Au3Zn (P63/mmc)

This crystal was modelled from Au3Cu (P63/mmc) by replacing Cu by Zn.

Structure relaxed by r2SCAN in a DFT program. Relaxed separately: PBEsol.

Computing times, on virtual CPUs of a shared AMD EPYC server
Method | k-points | One run
r2SCAN | 8×8×8 | 60 s on 1 CPU
PBEsol | 8×8×8 | 30 s on 1 CPU
r2SCAN+rVV10 | 8×8×8 | 27 s on 1 CPU
HSE06 | 7×7×7 | 88 s on 8 CPUs
One run is the wall time to compute the 8-atom cell from scratch, at fixed geometry with those k-points, plus any analysis of its bands, orbitals and charges, which differs between methods.

The resistivity is only the part that phonons cause in a perfect, ordered crystal, by the Boltzmann equation with harmonic phonons and no thermal expansion. In tests, half of 74 compounds measured 1.1 to 2 times r2SCAN's value, or 1.2 to 2.1 times PBEsol's, in part from their defects. A quarter measured more, carbides often several times as much, and a few about a third less than was computed. Spin-orbit coupling is left out, and can matter with Au: in tests with Ta, W, Re, Ir and Pt, leaving it out put the resistivity 4 to 36% low. The mean over directions is the inverse of the mean conductivity, and is near a polycrystal's value.

The crystal is hexagonal (P63/mmc). Its primitive cell in JSON:
{"lattice_angstrom": [[5.7113, 0.0, 0.0], [-2.8556, 4.9461, 0.0], [0.0, 0.0, 4.7084]], "species": ["Zn", "Zn", "Au", "Au", "Au", "Au", "Au", "Au"], "fractional": [[0.3333, 0.6667, 0.25], [0.6667, 0.3333, 0.75], [0.8307, 0.6614, 0.25], [0.1693, 0.3386, 0.75], [0.1693, 0.8307, 0.75], [0.8307, 0.1693, 0.25], [0.3386, 0.1693, 0.25], [0.6614, 0.8307, 0.75]]}

Property | r2SCAN | PBEsol
Formation energy (eV/atom) | −0.124 | −0.134
Volume per atom (Å³) | 16.63 | 16.22
Resistivity from phonons at 300 K (mean over directions), in μΩ cm | n/a | 9.08
Bulk modulus (GPa) | n/a | 160

It has no band gap in r2SCAN. It has none in HSE06 either.

At 0 K, PBEsol finds no imaginary vibration in a supercell of 96 atoms.